Relaxed structures from a DFT study of InAs (F-43m) with C on 1.56% of the In sites (2.8×10²⁰ cm⁻³); periodic array of neutral dopants, at the undoped r2SCAN+rVV10 lattice

They can include metastable forms, forms that only their symmetry keeps from distorting, and reference structures, such as a clean host or a free molecule. Many lattices were held, and may come from another functional.

A doped cell (64 As, 1 C and 63 In atoms), relaxed in r2SCAN on the undoped crystal's lattice:
128
Lattice="0 12.1647 12.1647 12.1647 0 12.1647 12.1647 12.1647 0" pbc="T T T"
C 0 0 0
In 6.082 6.082 0.016
As 1.238 1.238 1.238
As 10.926 10.926 1.238
As 4.511 4.511 1.5
As 7.653 7.653 1.5
In 6.065 3.042 3.042
In 3.042 6.065 3.042
In 9.123 6.1 3.042
In 6.1 9.123 3.042
As 4.511 1.5 4.511
As 1.5 4.511 4.511
As 10.665 7.653 4.511
As 7.653 10.665 4.511
As 7.604 4.561 4.561
As 4.561 7.604 4.561
As 13.682 10.647 4.564
As 10.647 13.682 4.564
In 6.082 0.016 6.082
In 3.042 3.042 6.065
In 9.123 3.042 6.1
In 0.016 6.082 6.082
In 6.082 6.082 6.082
In 12.149 6.082 6.082
In 3.042 9.123 6.1
In 9.123 9.123 6.065
In 15.207 9.123 6.083
In 6.082 12.149 6.082
In 12.165 12.165 6.092
In 9.123 15.207 6.083
As 4.561 4.561 7.604
As 7.604 7.604 7.604
As 13.681 7.602 7.602
As 10.639 10.639 7.601
As 16.728 10.648 7.602
As 7.602 13.681 7.602
As 13.69 13.69 7.601
As 10.648 16.728 7.602
As 7.653 1.5 7.653
As 10.665 4.511 7.653
As 1.5 7.653 7.653
As 4.511 10.665 7.653
In 6.1 3.042 9.123
In 3.042 6.1 9.123
In 9.123 6.065 9.123
In 15.207 6.083 9.123
In 6.065 9.123 9.123
In 12.163 9.124 9.124
In 18.246 9.123 9.123
In 9.124 12.163 9.124
In 15.205 12.166 9.124
In 6.083 15.207 9.123
In 12.166 15.205 9.124
In 9.123 18.246 9.123
As 13.682 4.564 10.647
As 10.639 7.601 10.639
As 16.728 7.602 10.648
As 7.601 10.639 10.639
As 13.685 10.644 10.644
As 19.765 10.647 10.647
As 4.564 13.682 10.647
As 10.644 13.685 10.644
As 16.728 13.69 10.639
As 7.602 16.728 10.648
As 13.69 16.728 10.639
As 10.647 19.765 10.647
As 7.653 4.511 10.665
As 4.511 7.653 10.665
As 10.926 1.238 10.926
As 1.238 10.926 10.926
In 6.082 6.082 12.149
In 12.165 6.092 12.165
In 9.124 9.124 12.163
In 15.205 9.124 12.166
In 6.092 12.165 12.165
In 12.165 12.165 12.165
In 18.237 12.165 12.165
In 21.381 15.113 12.181
In 9.124 15.205 12.166
In 15.205 15.205 12.163
In 12.165 18.237 12.165
In 15.113 21.381 12.181
As 10.647 4.564 13.682
As 7.602 7.602 13.681
As 13.69 7.601 13.69
As 4.564 10.647 13.682
As 10.644 10.644 13.685
As 16.728 10.639 13.69
As 7.601 13.69 13.69
As 13.685 13.685 13.685
As 19.765 13.682 13.682
As 10.639 16.728 13.69
As 16.728 16.728 13.681
As 13.682 19.765 13.682
In 21.381 12.181 15.113
In 24.313 15.113 15.113
In 12.181 21.381 15.113
In 15.113 24.313 15.113
In 9.123 6.083 15.207
In 6.083 9.123 15.207
In 12.166 9.124 15.205
In 9.124 12.166 15.205
In 15.205 12.163 15.205
In 12.163 15.205 15.205
In 18.246 15.207 15.207
In 15.207 18.246 15.207
As 10.648 7.602 16.728
As 7.602 10.648 16.728
As 13.69 10.639 16.728
As 10.639 13.69 16.728
As 16.728 13.681 16.728
As 13.681 16.728 16.728
As 19.768 16.726 16.726
As 16.726 19.768 16.726
In 9.123 9.123 18.246
In 12.165 12.165 18.237
In 15.207 15.207 18.246
In 18.247 18.247 18.247
As 10.647 10.647 19.765
As 13.682 13.682 19.765
As 16.726 16.726 19.768
As 19.768 19.768 19.768
In 15.113 12.181 21.381
In 12.181 15.113 21.381
In 24.313 21.381 21.381
In 21.381 24.313 21.381
In 15.113 15.113 24.313
In 21.381 21.381 24.313
